Trigonal Ge7Si3C4 from first principles

The starting structure is that of Ge (Fd-3m), with 2/7 of the Ge replaced by C and 3/14 of the Ge replaced by Si in one ordered arrangement.

PBEsol: plane-wave DFT (our DFT code), gave the structure
PET-MAD-S 1.6: machine-learned potential, relaxed for itself
r2SCAN: meta-GGA DFT (our DFT code), relaxed for itself
GAM: plane-wave DFT (VASP), relaxed for itself

Computing times, on virtual CPUs of a shared AMD EPYC server
Method | k-points | One run
PBEsol (our DFT code) | 10×10×10 | 3.3 min on 1 CPU
GAM (VASP) | 10×10×10 | not given
r2SCAN (our DFT code) | 10×10×10 | 1.8 min on 2 CPUs
PET-MAD-S 1.6 | n/a | under 1 s on 1 CPU
One run is the wall time to compute the 14-atom cell from scratch, at fixed geometry with those k-points, plus any analysis of its bands, orbitals and charges, which differs between methods.

The formation energy's elemental references include diamond-cubic C. GAM is a nonseparable gradient functional of the Minnesota family, made for molecules, including those with transition metals. The density of states is a broadened average over interpolated bands, and can be 20% or more from the value at the Fermi level itself.

Property | PBEsol | PET-MAD-S 1.6 | r2SCAN | GAM
Formation energy (eV/atom) | 0.505 | 0.505 | 0.513 | 0.632
Volume per atom (Å³) | 15.46 | 15.70 | 15.68 | 16.43
Bulk modulus (GPa) | n/a | 106 | 100 | n/a
Density of states within 0.4 eV of E_F (states/eV per atom) | 0.19 | n/a | 0.13 | 0.13
Highest phonon at Γ (cm⁻¹) | 891 | 864 | 874 | n/a

It has no band gap in PBEsol.

At 0 K, PBEsol finds no imaginary vibration at the zone centre. In PBEsol it is unstable against its elements.

The crystal is trigonal, R3m (No. 160, hexagonal axes), with a = 3.449 Å, c = 63.029 Å. Its sites are C 3a (0, 0, 0.4031), 3a (0, 0, 0.4278), 3a (0, 0, 0.1367), 3a (0, 0, 0.5690); Si 3a (0, 0, 0.0030), 3a (0, 0, 0.2441), 3a (0, 0, 0.2812); Ge 3a (0, 0, 0.6871), 3a (0, 0, 0.7256), 3a (0, 0, 0.1051), 3a (0, 0, 0.8130), 3a (0, 0, 0.8517), 3a (0, 0, 0.5372), 3a (0, 0, 0.9656).